Cs2AsBr5 (I4mm)

The starting structure is a calculated one from the Open Quantum Materials Database.

The geometry is from r2SCAN (our DFT code, 500 eV cutoff) under symmetry constraints. Single-point runs followed with the hybrid HSE06 (our DFT code). Values from PBEsol (VASP) and the machine-learned potential PET-OMat-S follow a separate relaxation.

Computing times, on virtual CPUs of a shared AMD EPYC server
Method | k-points | One run
r2SCAN (our DFT code) | 4×4×4 | 48 s on 1 CPU
PBEsol (VASP) | 4×4×4 | not given
SCAN+rVV10 (VASP) | 4×4×4 | not given
r2SCAN+D3(BJ) (our DFT code) | 4×4×4 | 22 s on 1 CPU
M06-SX (VASP) | 3×3×3 | not given
HSE06 (our DFT code) | 3×3×3 | 71 s on 1 CPU
PET-OMat-S | n/a | under 1 s on 1 CPU
One run is the wall time to compute the 8-atom cell from scratch, at fixed geometry with those k-points, plus any analysis of its bands, orbitals and charges, which differs between methods.

The formation energy's elemental references include the Br2 molecule.

{"space_group": "I4mm (No. 107)", "abc_angstrom": [8.08, 8.08, 9.875], "angles": [90, 90, 90], "sites": [["As", "2a", 0, 0, 0.7676], ["Br", "2a", 0, 0, 0.0075], ["Br", "8c", 0.267, 0.267, 0.2504], ["Cs", "4b", 0, 0.5, 0.0007]]}

As has 5 Br at 2.37 to 2.67 Å.

Band gap (eV): r2SCAN gives 2.88, HSE06 gives 3.43, PBEsol gives 2.51
Formation energy (eV/atom): r2SCAN gives −1.427, PBEsol gives −1.307, PET-OMat-S gives −1.315
Volume per atom (Å³): r2SCAN gives 40.29, PBEsol gives 38.36, PET-OMat-S gives 43.05
Mean static permittivity: r2SCAN gives 7.0, PBEsol gives 7.3
Bulk modulus (GPa): PBEsol gives 10, PET-OMat-S gives 7
Harmonic-mean electron mass (m_e): r2SCAN gives 0.786, PBEsol gives 0.748

In r2SCAN the gap is indirect; the valence edge is mainly Br p; the conduction edge is mainly As p and Br p. BLYP in our DFT code disagrees on the harmonic-mean electron mass, giving 1.141 m_e.

At 0 K, r2SCAN finds no imaginary vibration at the zone centre, though BLYP in our DFT code finds a vibration that is very soft or unstable.